Crystal record: Cu3AuIn8 (Pm-3m)

Cu3AuIn8 was derived from AuIn2 (Fm-3m) by replacing 75% of the Au by Cu in an ordered pattern.

Method
The geometry is from r2SCAN (VASP, 500 eV cutoff) under symmetry constraints. Values from PBEsol (VASP) follow a separate relaxation.

Computing times, on virtual CPUs of a shared Intel Xeon server
Method | k-points | One run
r2SCAN (VASP) | 5×5×5 | 2.3 min on 6 CPUs
PBEsol (VASP) | 5×5×5 | 2.7 min on 1 CPU
rMS-RPBEl (VASP) | 5×5×5 | 2.3 min on 8 CPUs
One run is the wall time to compute the 12-atom cell from scratch, at fixed geometry with those k-points, plus any analysis of its bands, orbitals and charges, which differs between methods.

The thermal expansion is from quasi-harmonic theory to first order, for the perfect crystal. Against 74 measured crystals, r2SCAN's mean coefficient was typically 10% off, and one time in ten 30% or more. PBEsol's was no worse, at 9% and 21%. The phonons were computed in supercells, with k-meshes of their own and a smearing of 0.3 eV. The learned potential's expansion is only a rough guide: typically 10% off PBEsol's, and at times a third or more. A metal's electrons add a small part, which the learned potential leaves out. The heat capacity is that of harmonic phonons and any free electrons at the static lattice, with the work of expansion. Against 65 measured crystals, the heat capacity in r2SCAN or PBEsol was typically 1.5% off, and one time in ten 5% or more.

Properties
Property | r2SCAN | PBEsol
Formation energy (eV/atom) | −0.130 | −0.079
Volume per atom (Å³) | 21.57 | 21.16
Mean linear thermal expansion coefficient at 300 K (10⁻⁶/K) | 18.6 | 18.6
Heat capacity at constant pressure at 300 K (J/(K·mol of atoms)) | 25.4 | 25.4

It has no band gap in r2SCAN.

Stability
At 0 K, r2SCAN finds no imaginary vibration at the zone centre.

Structure
The crystal is cubic (Pm-3m). Its primitive cell in extended XYZ format, in Å:
12
Lattice="0 6.3728 0 0 0 6.3728 6.3728 0 0" pbc="T T T"
In 1.636 1.551 1.551
In 4.737 1.551 4.822
In 4.737 4.822 1.551
In 1.636 4.822 4.822
In 4.737 4.822 4.822
In 1.636 4.822 1.551
In 1.636 1.551 4.822
In 4.737 1.551 1.551
Cu 0 0 0
Cu 3.186 0 3.186
Cu 3.186 3.186 0
Au 0 3.186 3.186